Relaxed structures: LaAlO3

In LaAlO3, every Al atom was replaced by Sc, Ti, V or Fe. Each began in the structure of LaAlO3, and the atoms and the lattice relaxed within its symmetry.

LaScO3 (Pm-3m), held on the lattice of LaAlO3, relaxed in PBEsol (VASP):
{"group": "Pm-3m", "cell": {"a": 3.771}, "sites": [["La", "1b", 0.5, 0.5, 0.5], ["O", "3d", 0, 0, 0.5], ["Sc", "1a", 0, 0, 0]]}
